Crystal record: Sr6Ru2MnO12 (C2/m)

The starting structure is that of Sr6Ru2ZnO12 (C2/m), with Zn replaced by Mn.

Method
VASP relaxed the atoms and the lattice in PBE+U, with PBE PAW potentials (O, Mn_pv, Sr_sv, Ru_pv), a 520 eV cutoff, Gaussian smearing of 0.05 eV, U = 3.9 eV on Mn d and 4×4×4 k-points along the computed cell's own vectors. r2SCAN was run once at that geometry, with no U, from the same starting spins. The spins are collinear and spin–orbit coupling is left out, so no moment has an orbital part. An atom's moment is the part within a sphere round it, so the atoms' moments needn't add up to the cell's. In a test, such moments on V to Ni lay typically 0.2 to 0.4 μB from measured ordered moments. In a test, a search of spin orders like the one below ended with antiparallel spins for three in four known antiferromagnets, and with parallel ones for seven in eight ferromagnets.

Computing times, on virtual CPUs of a shared Intel Xeon server
Method | k-points | Work | Runs | Total CPU time
PBE+U (VASP) | 4×4×4 | 1 cell of 21 atoms, relaxed | 6 | 4.1 h
r2SCAN (VASP) | 4×4×4 | 1 cell of 21 atoms, fixed geometry | 1 | 78 min
A total includes any relaxation, mostly from another method's geometry, and further runs for band edges, spin states, other properties or references, whose cells and meshes can differ.

In a metal, r2SCAN tends to overstate moments. The PBE+U formation energy is against the pure elements, each relaxed by the same method but with no U on Mn. It includes the fitted corrections of Wang et al. (2021) that the Materials Project uses: −0.687 eV for each O and −1.668 eV for each Mn. In a test on known compounds, such values lay typically 0.05 eV per atom from measured enthalpies, and over 0.18 in one case of ten. It doesn't show whether the crystal is stable against other compounds.

Structure
The crystal is monoclinic, C2/m (No. 12), with a = 16.823 Å, b = 5.645 Å, c = 6.841 Å, β = 113.5°. These and the sites are of the conventional cell, and the computed one has 21 atoms.

Element | Site | Position | Spin moment in PBE+U (μB) | Spin moment in r2SCAN (μB)
O | 4i | 0.7221, 0, 0.1231 | 0.11 | 0.11
O | 4i | 0.0521, 0, 0.7897 | −0.01 | 0.01
O | 4i | 0.3855, 0, 0.4492 | 0.11 | 0.11
O | 4f | 1/4, 1/4, 1/2 | 0.17 | 0.17
O | 8j | 0.0854, 0.2557, 0.1708 | 0.11 | 0.11
Mn | 2a | 0, 0, 0 | 3.77 | 3.58
Sr | 4i | 0.2118, 0, 0.1390 | 0.01 | 0.00
Sr | 4i | 0.1166, 0, 0.5221 | 0.00 | 0.00
Sr | 4i | 0.4527, 0, 0.1875 | 0.01 | 0.00
Ru | 4i | 0.3329, 0, 0.6653 | 1.71 | 1.84

Results
Net spin moment of the 21-atom cell: PBE+U gives 9.00 μB, r2SCAN gives 9.00 μB
Formation energy: PBE+U gives −2.594 eV/atom
Volume: PBE+U gives 14.19 Å³ per atom

In PBE+U the state given has parallel spins, and no gap or one of under 0.1 eV. Its spins started with sizes of 5 μB on Mn and 2 μB on Ru. The crystal was first relaxed from a start with parallel spins, and two other patterns of signs were then tried at that geometry. The first state is the one given. The nearest other had antiparallel spins that don't cancel, with a net moment of 1.00 μB for this cell, and lay 7 meV per atom of Mn or Ru above it. So small a difference leaves the true order open. The relaxation kept the symmetry of the atoms and their starting spins. Any distortions of under 0.02 Å were then averaged out.